Relaxed structures: YPd4Cu2Ga

In YPd4Cu2Ga, every Ga atom was replaced by Al, Si, Cd or In. Each began in the structure of YPd4Cu2Ga, and the atoms and the lattice relaxed within its symmetry.

YPd4Cu2Ga (R-3m), unstable to distortion according to a learned potential, relaxed in PBEsol:
{"group": "R-3m", "cell": {"a": 4.36, "c": 21.961}, "sites": [["Cu", "6c", 0, 0, 0.2526], ["Ga", "3b", 0, 0, 0.5], ["Pd", "6c", 0, 0, 0.1307], ["Pd", "6c", 0, 0, 0.3897], ["Y", "3a", 0, 0, 0]]}

YPd4Cu2Al (R-3m), unstable to distortion according to a learned potential, relaxed in PBEsol:
{"group": "R-3m", "cell": {"a": 4.348, "c": 22.053}, "sites": [["Al", "3b", 0, 0, 0.5], ["Cu", "6c", 0, 0, 0.2511], ["Pd", "6c", 0, 0, 0.1307], ["Pd", "6c", 0, 0, 0.3904], ["Y", "3a", 0, 0, 0]]}

YPd4Cu2Si (R-3m), unstable to distortion according to a learned potential, relaxed in PBEsol:
{"group": "R-3m", "cell": {"a": 4.352, "c": 21.76}, "sites": [["Cu", "6c", 0, 0, 0.2556], ["Pd", "6c", 0, 0, 0.1339], ["Pd", "6c", 0, 0, 0.3935], ["Si", "3b", 0, 0, 0.5], ["Y", "3a", 0, 0, 0]]}

YPd4Cu2Cd (R-3m), unstable to distortion according to a learned potential, relaxed in PBEsol:
{"group": "R-3m", "cell": {"a": 4.44, "c": 21.999}, "sites": [["Cd", "3b", 0, 0, 0.5], ["Cu", "6c", 0, 0, 0.2507], ["Pd", "6c", 0, 0, 0.1267], ["Pd", "6c", 0, 0, 0.38], ["Y", "3a", 0, 0, 0]]}

YPd4Cu2In (R-3m), unstable to distortion according to a learned potential, relaxed in PBEsol:
{"group": "R-3m", "cell": {"a": 4.45, "c": 22.111}, "sites": [["Cu", "6c", 0, 0, 0.2521], ["In", "3b", 0, 0, 0.5], ["Pd", "6c", 0, 0, 0.1272], ["Pd", "6c", 0, 0, 0.3817], ["Y", "3a", 0, 0, 0]]}
